Ba4C2N4Br2ICl (P1)

Ba4C2N4Br2ICl was modelled from Ba2CN2BrI (Cm) by replacing 50% of the I by Cl in an ordered pattern.

Method
HSE06: hybrid DFT (VASP), gave the structure
evGW0@r2SCAN: many-body GW (VASP), at the HSE06 geometry

Computing times, on virtual CPUs of a shared Intel Xeon server
Method | k-points | One run
HSE06 (VASP) | 3×2×2 | 5.1 min on 16 CPUs
r2SCAN (VASP) | 5×4×3 | 4.2 min on 12 CPUs
SCAN (VASP) | 5×4×3 | 7.3 min on 6 CPUs
TM (VASP) | 5×4×3 | 36 min on 4 CPUs
DD-r2SCANH (VASP) | 3×2×2 | 3 min on 16 CPUs
evGW0@r2SCAN (VASP) | 2×2×2 | 46 min on 16 CPUs
evGW0+BSE (VASP) | 4×3×3 | 53 min on 16 CPUs
One run is the wall time to compute the 14-atom cell from scratch, at fixed geometry with those k-points, plus any analysis of its bands, orbitals and charges, which differs between methods. One run of DD-r2SCANH (VASP) leaves out the run for its permittivity. Semilocal runs correct the energies, forces and stresses of HSE06 (VASP) for a coarse k-mesh, and a single run's time leaves them out. The time of a method with +BSE in its name includes its semilocal bands and screening, but not the run whose gap it borrows.

The evGW0@r2SCAN gap is rough, as its basis and k-mesh aren't fully converged. Spin-orbit coupling is left out of the properties listed below, though the crystal holds I. The formation energy's elemental references include the Br2 molecule, diamond-cubic C and the I2 molecule. The HSE06 k-mesh is coarse, which can put its gap about 0.05 eV off.

Structure
The crystal is triclinic (P1). Its primitive cell in POSCAR format:
Ba4C2N4Br2ICl
1.0
5.1547 2.3075 -0.0192
-5.1977 7.019 0.026
-0.8076 -4.6532 7.9488
C N Br Cl I Ba
2 4 2 1 1 4
Direct
0.579 0.9344 0.1951
0.0905 0.4395 0.2012
0.7249 0.8573 0.1539
0.2326 0.3614 0.1558
0.4339 0.0123 0.2365
0.9469 0.5163 0.2458
0.7056 0.7979 0.5511
0.2127 0.2901 0.5459
0.4491 0.0829 0.8542
0.9773 0.5833 0.8406
0.9788 0.0013 0.9833
0.5088 0.4796 0.9866
0.1721 0.8855 0.4129
0.6707 0.3751 0.4038

Properties
Method | Band gap (eV) | Formation energy (eV/atom) | Volume per atom (Å³) | Harmonic-mean electron mass (m_e)
HSE06 | 4.88 | −1.574 | 27.35 | 0.451
evGW0@r2SCAN | 5.57 | n/a | n/a | n/a

In HSE06 the gap is indirect. Excitons were added by the Bethe-Salpeter equation (evGW0+BSE, in VASP), on PBEsol bands moved rigidly to the gap of evGW0@r2SCAN. A supercell's folded zone can make an indirect gap and its exciton count as direct. In tests, such excitons' binding energies lay up to 35% above those of published calculations. The ions are held still. In a polar crystal their screening weakens the real binding, at times severalfold if it is well under 1 eV. The equation's k-mesh and limited bands can put its refractive index 5% off, or 10% near the absorption edge. Too narrow a borrowed gap puts the excitons too low by as much, and an index too high. In evGW0+BSE, the lowest direct exciton's binding energy is 1.00 eV and the mean refractive index at 589 nm is 1.92. The binding energy counts from the smallest direct gap, and that exciton is dark or weak.

Stability
At 0 K, the machine-learned potential PET-MAD-S 1.6 finds no imaginary vibration in a supercell of 56 atoms. Its HSE06 energy of mixing from Ba2CN2BrI and Ba2CN2BrCl in the Cm structure is +6 meV/atom.